Relaxed structures: Si

In pure Si, one Si atom in 32 (site 2 of 4) was replaced by B, P or Sn. All runs used one cell of 32 atoms, in which the atoms and the lattice relaxed.

Si (P-1), relaxed in PBE (GPAW):
{"group": "P-1", "cell": {"a": 3.869, "b": 6.372, "c": 7.228, "alpha": 96.61, "beta": 105.52, "gamma": 90.0}, "sites": [["Si", "2i", 0.0556, 0.8742, 0.1113], ["Si", "2i", 0.2129, 0.0571, 0.4257], ["Si", "2i", 0.2731, 0.4144, 0.546], ["Si", "2i", 0.4409, 0.3464, 0.8815]]}

B substituting for Si (site 2 of 4) in Si (P-1), 1 in 32, relaxed in PBE (GPAW):
32
Lattice="-6.8778 -5.7563 -0.0005 -6.1428 1.9277 -6.2563 0.7396 -7.6716 -6.24" pbc="T T T"
Si -6.221 -5.705 -11.758
Si -6.438 -7.642 -10.371
Si -6.505 -3.806 -10.336
Si -8.809 -7.659 -9.918
Si -9.604 -9.591 -8.863
Si -9.609 -5.738 -8.847
Si -5.088 -7.726 -8.416
Si -5.094 -3.831 -8.419
Si -5.259 -9.803 -7.207
Si -5.317 -5.778 -7.036
Si -5.289 -1.887 -7.037
Si -9.01 -9.591 -6.605
Si -2.15 -7.677 -6.603
Si -9.014 -5.727 -6.574
Si -8.992 -1.929 -6.613
Si -3.28 -9.609 -5.922
Si -3.274 -5.749 -5.889
Si -10.167 -3.806 -5.891
Si -3.25 -1.906 -5.882
Si -6.931 -9.617 -5.515
Si -6.988 -5.711 -5.37
Si -6.97 -1.97 -5.399
Si -7.201 -7.713 -4.088
Si -7.034 -3.834 -3.859
Si -2.735 -5.702 -3.613
Si -9.466 -3.832 -3.639
Si -2.71 -1.981 -3.609
Si -3.728 -3.837 -2.563
Si -3.464 0.009 -2.627
B -5.807 -3.838 -2.158
Si -5.829 -7.613 -2.143
Si -6.005 -5.53 -0.938

P substituting for Si (site 2 of 4) in Si (P-1), 1 in 32, relaxed in PBE (GPAW):
32
Lattice="-6.9268 -5.8563 0.0016 -6.1798 1.9554 -6.2984 0.7341 -7.79 -6.2749" pbc="T T T"
Si -6.324 -5.815 -11.784
Si -6.523 -7.781 -10.412
Si -6.538 -3.875 -10.395
Si -8.904 -7.795 -9.963
Si -8.902 -11.685 -9.933
Si -9.67 -9.735 -8.89
Si -9.649 -5.847 -8.893
Si -5.111 -7.799 -8.479
Si -5.123 -3.892 -8.461
Si -5.3 -9.738 -7.089
Si -5.331 -5.853 -7.089
Si -5.309 -1.932 -7.093
Si -9.114 -9.752 -6.635
Si -2.187 -7.784 -6.636
Si -9.093 -5.844 -6.63
Si -9.095 -1.954 -6.619
Si -3.268 -9.737 -5.926
Si -3.292 -5.841 -5.939
Si -10.185 -3.902 -5.924
Si -3.27 -1.94 -5.942
Si -7.061 -9.778 -5.509
Si -7.042 -5.862 -5.474
Si -7.028 -1.942 -5.492
Si -7.256 -7.827 -4.12
Si -7.256 -3.892 -4.116
Si -2.75 -5.85 -3.68
Si -2.726 -1.951 -3.685
Si -3.463 -3.895 -2.585
Si -3.465 -0.001 -2.617
Si -5.847 -7.803 -2.18
P -5.834 -3.902 -2.167
Si -6.045 -5.853 -0.79

Sn substituting for Si (site 2 of 4) in Si (P-1), 1 in 32, relaxed in PBE (GPAW):
32
Lattice="-7.022 -5.8382 -0.0096 -6.2712 1.9449 -6.369 0.7491 -7.7834 -6.36" pbc="T T T"
Si -6.407 -5.875 -11.895
Si -6.625 -7.802 -10.489
Si -6.583 -3.908 -10.529
Si -9.071 -11.681 -10.122
Si -9.015 -7.79 -10.086
Si -9.794 -9.732 -9.007
Si -9.799 -5.842 -9.019
Si -5.166 -3.892 -8.569
Si -5.171 -7.752 -8.549
Si -5.369 -5.816 -7.169
Si -5.396 -1.963 -7.173
Si -5.403 -9.598 -7.056
Si -9.231 -5.857 -6.757
Si -9.218 -9.729 -6.734
Si -2.182 -7.78 -6.719
Si -9.237 -1.933 -6.744
Si -3.314 -9.711 -5.984
Si -3.308 -5.836 -5.994
Si -10.346 -3.908 -6.027
Si -3.333 -1.952 -6.004
Si -7.162 -5.858 -5.631
Si -7.178 -1.917 -5.606
Si -7.179 -9.703 -5.527
Si -7.478 -3.894 -4.322
Si -7.369 -7.749 -4.158
Si -2.7 -5.857 -3.733
Si -2.724 -1.916 -3.74
Si -3.374 -3.888 -2.661
Si -3.524 -0.002 -2.628
Si -5.926 -7.821 -2.217
Sn -5.968 -3.888 -2.243
Si -6.155 -5.977 -0.729
